Relaxed structures: Sn4Ge5Si7

One point defect at a time was put into Sn4Ge5Si7: Si vacancy (site 2 of 7); Ge vacancy (site 5 of 5). The perfect cell has 48 atoms. Its lattice was held, and the atoms relaxed.

Sn4Ge5Si7 (P3m1), relaxed in r2SCAN+rVV10:
{"group": "P3m1", "cell": {"a": 4.071, "c": 26.937}, "sites": [["Ge", "1a", 0, 0, 0.2694], ["Ge", "1a", 0, 0, 0.6101], ["Ge", "1a", 0, 0, 0.7536], ["Ge", "1b", "1/3", "2/3", 0.1534], ["Ge", "1b", "1/3", "2/3", 0.4929], ["Si", "1a", 0, 0, 0.3588], ["Si", "1a", 0, 0, 0.5202], ["Si", "1b", "1/3", "2/3", 0.2424], ["Si", "1b", "1/3", "2/3", 0.638], ["Si", "1b", "1/3", "2/3", 0.726], ["Si", "1b", "1/3", "2/3", 0.888], ["Si", "1b", "1/3", "2/3", 0.9749], ["Sn", "1a", 0, 0, 0.011], ["Sn", "1a", 0, 0, 0.1151], ["Sn", "1a", 0, 0, 0.8519], ["Sn", "1b", "1/3", "2/3", 0.3945]]}

A neutral Si vacancy (site 2 of 7) in Sn4Ge5Si7 (P3m1), 48-atom cell, spin-polarized, relaxed in r2SCAN:
{"group": "P31m", "cell": {"a": 7.074, "c": 27.004}, "sites": [["Ge", "1a", 0, 0, 0.1541], ["Ge", "1a", 0, 0, 0.4946], ["Ge", "2b", "1/3", "2/3", 0.1508], ["Ge", "2b", "1/3", "2/3", 0.4947], ["Ge", "3c", 0, 0.6657, 0.2699], ["Ge", "3c", 0, 0.6662, 0.6132], ["Ge", "3c", 0, 0.6696, 0.7589], ["Si", "1a", 0, 0, 0.2424], ["Si", "1a", 0, 0, 0.6414], ["Si", "1a", 0, 0, 0.7294], ["Si", "1a", 0, 0, 0.9086], ["Si", "2b", "1/3", "2/3", 0.2404], ["Si", "2b", "1/3", "2/3", 0.6425], ["Si", "2b", "1/3", "2/3", 0.7311], ["Si", "2b", "1/3", "2/3", 0.8913], ["Si", "2b", "1/3", "2/3", 0.9776], ["Si", "3c", 0, 0.6662, 0.3597], ["Si", "3c", 0, 0.6664, 0.5229], ["Sn", "1a", 0, 0, 0.3955], ["Sn", "2b", "1/3", "2/3", 0.3958], ["Sn", "3c", 0, 0.6712, 0.1114], ["Sn", "3c", 0, 0.6825, 0.8584], ["Sn", "3c", 0, 0.7218, 0.0047]]}

A neutral Si vacancy (site 2 of 7) in Sn4Ge5Si7 (P3m1), 48-atom cell, spin-polarized, relaxed in PBEsol:
{"group": "P31m", "cell": {"a": 7.061, "c": 26.904}, "sites": [["Ge", "1a", 0, 0, 0.1536], ["Ge", "1a", 0, 0, 0.4957], ["Ge", "2b", "1/3", "2/3", 0.15], ["Ge", "2b", "1/3", "2/3", 0.4957], ["Ge", "3c", 0, 0.6655, 0.2696], ["Ge", "3c", 0, 0.6658, 0.614], ["Ge", "3c", 0, 0.6704, 0.7586], ["Si", "1a", 0, 0, 0.2424], ["Si", "1a", 0, 0, 0.6409], ["Si", "1a", 0, 0, 0.729], ["Si", "1a", 0, 0, 0.9141], ["Si", "2b", "1/3", "2/3", 0.2401], ["Si", "2b", "1/3", "2/3", 0.6426], ["Si", "2b", "1/3", "2/3", 0.7315], ["Si", "2b", "1/3", "2/3", 0.8909], ["Si", "2b", "1/3", "2/3", 0.9774], ["Si", "3c", 0, 0.6662, 0.3597], ["Si", "3c", 0, 0.6663, 0.5233], ["Sn", "1a", 0, 0, 0.3964], ["Sn", "2b", "1/3", "2/3", 0.3966], ["Sn", "3c", 0, 0.6716, 0.1099], ["Sn", "3c", 0, 0.6888, 0.8584], ["Sn", "3c", 0, 0.7234, 0.0032]]}

A neutral Si vacancy (site 2 of 7) in Sn4Ge5Si7 (P3m1), 48-atom cell, spin-polarized, relaxed in r2SCAN+rVV10:
{"group": "P31m", "cell": {"a": 7.051, "c": 26.937}, "sites": [["Ge", "1a", 0, 0, 0.154], ["Ge", "1a", 0, 0, 0.4946], ["Ge", "2b", "1/3", "2/3", 0.1506], ["Ge", "2b", "1/3", "2/3", 0.4946], ["Ge", "3c", 0, 0.6656, 0.2697], ["Ge", "3c", 0, 0.666, 0.6133], ["Ge", "3c", 0, 0.6699, 0.7592], ["Si", "1a", 0, 0, 0.2423], ["Si", "1a", 0, 0, 0.6414], ["Si", "1a", 0, 0, 0.7294], ["Si", "1a", 0, 0, 0.9102], ["Si", "2b", "1/3", "2/3", 0.2402], ["Si", "2b", "1/3", "2/3", 0.6427], ["Si", "2b", "1/3", "2/3", 0.7315], ["Si", "2b", "1/3", "2/3", 0.8914], ["Si", "2b", "1/3", "2/3", 0.9778], ["Si", "3c", 0, 0.6661, 0.3595], ["Si", "3c", 0, 0.6663, 0.5229], ["Sn", "1a", 0, 0, 0.3956], ["Sn", "2b", "1/3", "2/3", 0.3958], ["Sn", "3c", 0, 0.6713, 0.1109], ["Sn", "3c", 0, 0.6842, 0.8586], ["Sn", "3c", 0, 0.723, 0.0045]]}

A neutral Ge vacancy (site 5 of 5) in Sn4Ge5Si7 (P3m1), 48-atom cell, spin-polarized, relaxed in r2SCAN:
{"group": "P31m", "cell": {"a": 7.074, "c": 27.004}, "sites": [["Ge", "1a", 0, 0, 0.492], ["Ge", "2b", "1/3", "2/3", 0.1495], ["Ge", "2b", "1/3", "2/3", 0.4919], ["Ge", "3c", 0, 0.6657, 0.7544], ["Ge", "3c", 0, 0.6667, 0.6101], ["Ge", "3c", 0, 0.6694, 0.2667], ["Si", "1a", 0, 0, 0.2341], ["Si", "1a", 0, 0, 0.6385], ["Si", "1a", 0, 0, 0.7268], ["Si", "1a", 0, 0, 0.8876], ["Si", "1a", 0, 0, 0.9737], ["Si", "2b", "1/3", "2/3", 0.239], ["Si", "2b", "1/3", "2/3", 0.6382], ["Si", "2b", "1/3", "2/3", 0.7263], ["Si", "2b", "1/3", "2/3", 0.891], ["Si", "2b", "1/3", "2/3", 0.9781], ["Si", "3c", 0, 0.6668, 0.5198], ["Si", "3c", 0, 0.6673, 0.3567], ["Sn", "1a", 0, 0, 0.3934], ["Sn", "2b", "1/3", "2/3", 0.393], ["Sn", "3c", 0, 0.664, 0.8531], ["Sn", "3c", 0, 0.6719, 0.0143], ["Sn", "3c", 0, 0.7306, 0.1203]]}

A neutral Ge vacancy (site 5 of 5) in Sn4Ge5Si7 (P3m1), 48-atom cell, spin-polarized, relaxed in PBEsol:
{"group": "P31m", "cell": {"a": 7.061, "c": 26.904}, "sites": [["Ge", "1a", 0, 0, 0.4924], ["Ge", "2b", "1/3", "2/3", 0.1491], ["Ge", "2b", "1/3", "2/3", 0.4921], ["Ge", "3c", 0, 0.6657, 0.7545], ["Ge", "3c", 0, 0.6668, 0.6103], ["Ge", "3c", 0, 0.6732, 0.2655], ["Si", "1a", 0, 0, 0.2282], ["Si", "1a", 0, 0, 0.6384], ["Si", "1a", 0, 0, 0.727], ["Si", "1a", 0, 0, 0.8877], ["Si", "1a", 0, 0, 0.9741], ["Si", "2b", "1/3", "2/3", 0.239], ["Si", "2b", "1/3", "2/3", 0.6381], ["Si", "2b", "1/3", "2/3", 0.7265], ["Si", "2b", "1/3", "2/3", 0.8916], ["Si", "2b", "1/3", "2/3", 0.9789], ["Si", "3c", 0, 0.6667, 0.5199], ["Si", "3c", 0, 0.6679, 0.3556], ["Sn", "1a", 0, 0, 0.3938], ["Sn", "2b", "1/3", "2/3", 0.393], ["Sn", "3c", 0, 0.6635, 0.8534], ["Sn", "3c", 0, 0.6723, 0.0154], ["Sn", "3c", 0, 0.7345, 0.1215]]}

A neutral Ge vacancy (site 5 of 5) in Sn4Ge5Si7 (P3m1), 48-atom cell, spin-polarized, relaxed in r2SCAN+rVV10:
{"group": "P31m", "cell": {"a": 7.051, "c": 26.937}, "sites": [["Ge", "1a", 0, 0, 0.4919], ["Ge", "2b", "1/3", "2/3", 0.1493], ["Ge", "2b", "1/3", "2/3", 0.4917], ["Ge", "3c", 0, 0.6657, 0.7545], ["Ge", "3c", 0, 0.6667, 0.61], ["Ge", "3c", 0, 0.6699, 0.2664], ["Si", "1a", 0, 0, 0.233], ["Si", "1a", 0, 0, 0.6385], ["Si", "1a", 0, 0, 0.7269], ["Si", "1a", 0, 0, 0.8877], ["Si", "1a", 0, 0, 0.9739], ["Si", "2b", "1/3", "2/3", 0.2388], ["Si", "2b", "1/3", "2/3", 0.6382], ["Si", "2b", "1/3", "2/3", 0.7264], ["Si", "2b", "1/3", "2/3", 0.8913], ["Si", "2b", "1/3", "2/3", 0.9785], ["Si", "3c", 0, 0.6668, 0.5197], ["Si", "3c", 0, 0.6676, 0.3563], ["Sn", "1a", 0, 0, 0.3934], ["Sn", "2b", "1/3", "2/3", 0.3929], ["Sn", "3c", 0, 0.6637, 0.8532], ["Sn", "3c", 0, 0.6721, 0.0149], ["Sn", "3c", 0, 0.7319, 0.1206]]}
